Trigonal Y3AlIn2N6 from first principles

This crystal was derived from GaAlN2 (P3m1; itself made from AlN by substitution) by replacing 66.7% of the Al by In in an ordered pattern, then replacing Ga by Y.

We optimised the atoms and lattice with plane-wave PBEsol in VASP, keeping the symmetry. We then ran the hybrid HSE06@PBE (GPAW) on the result. For comparison we relaxed it with the machine-learned potential PET-OMat-S.

Computing times, on virtual CPUs of a shared server
Method | k-points | One run
PBEsol (VASP) | 5×5×5 | not given
TPSS (VASP) | 5×5×5 | not given
HSE06@PBE (GPAW) | 3×3×3 | 5.2 min on 4 CPUs
PET-OMat-S | n/a | under 1 s on 1 CPU
One run is the wall time to compute the 12-atom cell from scratch, at fixed geometry with those k-points, plus any analysis of its bands, orbitals and charges, which differs between methods.

The HSE06@PBE k-mesh misses a band edge, which was reached by a step of 0.11 eV along the PBEsol bands. In PBEsol, the valence edge lies off the points of symmetry and was only roughly located, which at times puts the hole mass 10% or more off.

The crystal is trigonal (P31m). Its primitive cell in extended XYZ format, in Å:
12
Lattice="0 0 5.457 0 6.2904 0 -5.4476 -3.1452 0" pbc="T T T"
N 0 0 4.834
N -3.632 0 4.64
N -1.816 3.145 4.834
N -3.632 -1.891 2.215
N -1.994 0.945 2.215
N -5.269 0.945 2.215
In 0 0 2.674
In -1.816 3.145 2.674
Al -3.632 0 2.773
Y -3.632 -2.051 5.37
Y -1.855 1.026 5.37
Y -5.408 1.026 5.37

Y has 4 N at 2.18 to 2.31 Å; Al has 4 N at 1.87 to 1.97 Å; In has 4 N at 2.16 to 2.25 Å.

Band gap (eV): PBEsol gives 0.71, HSE06@PBE gives 1.72
Formation energy (eV/atom): PBEsol gives −1.014, PET-OMat-S gives −0.963
Volume per atom (Å³): PBEsol gives 15.58, PET-OMat-S gives 16.14
Bulk modulus (GPa): PET-OMat-S gives 118
Harmonic-mean electron mass (m_e): PBEsol gives 0.163
Harmonic-mean hole mass (m_e): PBEsol gives 2.16

In PBEsol the gap is indirect; the valence edge is mainly N p.

At 0 K, PET-OMat-S finds no imaginary vibration at the zone centre.